Relaxed structures: GeBi3SbSe7

In GeBi3SbSe7, every Bi atom was replaced by Sc or In. Each began in the structure of GeBi3SbSe7, and the atoms and the lattice relaxed within its symmetry.

GeSc3SbSe7 (P3m1), relaxed in rev-vdW-DF2 (VASP):
{"group": "P3m1", "cell": {"a": 3.91, "c": 22.161}, "sites": [["Ge", "1a", 0, 0, 0.0036], ["Sb", "1c", "2/3", "1/3", 0.8418], ["Sc", "1b", "1/3", "2/3", 0.1606], ["Sc", "1b", "1/3", "2/3", 0.4181], ["Sc", "1c", "2/3", "1/3", 0.5765], ["Se", "1a", 0, 0, 0.2209], ["Se", "1a", 0, 0, 0.4984], ["Se", "1a", 0, 0, 0.7696], ["Se", "1b", "1/3", "2/3", 0.6373], ["Se", "1b", "1/3", "2/3", 0.932], ["Se", "1c", "2/3", "1/3", 0.0822], ["Se", "1c", "2/3", "1/3", 0.3589]]}

GeIn3SbSe7 (P3m1), relaxed in rev-vdW-DF2 (VASP):
{"group": "P3m1", "cell": {"a": 4.011, "c": 21.86}, "sites": [["Ge", "1a", 0, 0, 0.0019], ["In", "1b", "1/3", "2/3", 0.1607], ["In", "1b", "1/3", "2/3", 0.4139], ["In", "1c", "2/3", "1/3", 0.5841], ["Sb", "1c", "2/3", "1/3", 0.8412], ["Se", "1a", 0, 0, 0.2226], ["Se", "1a", 0, 0, 0.5], ["Se", "1a", 0, 0, 0.7693], ["Se", "1b", "1/3", "2/3", 0.6467], ["Se", "1b", "1/3", "2/3", 0.9302], ["Se", "1c", "2/3", "1/3", 0.0766], ["Se", "1c", "2/3", "1/3", 0.3526]]}

GeIn3SbSe7 (P3m1), held on the lattice of GeBi3SbSe7, relaxed in rev-vdW-DF2 (VASP):
{"group": "P3m1", "cell": {"a": 4.118, "c": 22.426}, "sites": [["Ge", "1a", 0, 0, 0.0005], ["In", "1b", "1/3", "2/3", 0.1547], ["In", "1b", "1/3", "2/3", 0.4177], ["In", "1c", "2/3", "1/3", 0.5842], ["Sb", "1c", "2/3", "1/3", 0.8453], ["Se", "1a", 0, 0, 0.213], ["Se", "1a", 0, 0, 0.5017], ["Se", "1a", 0, 0, 0.7769], ["Se", "1b", "1/3", "2/3", 0.6431], ["Se", "1b", "1/3", "2/3", 0.9309], ["Se", "1c", "2/3", "1/3", 0.0723], ["Se", "1c", "2/3", "1/3", 0.3597]]}
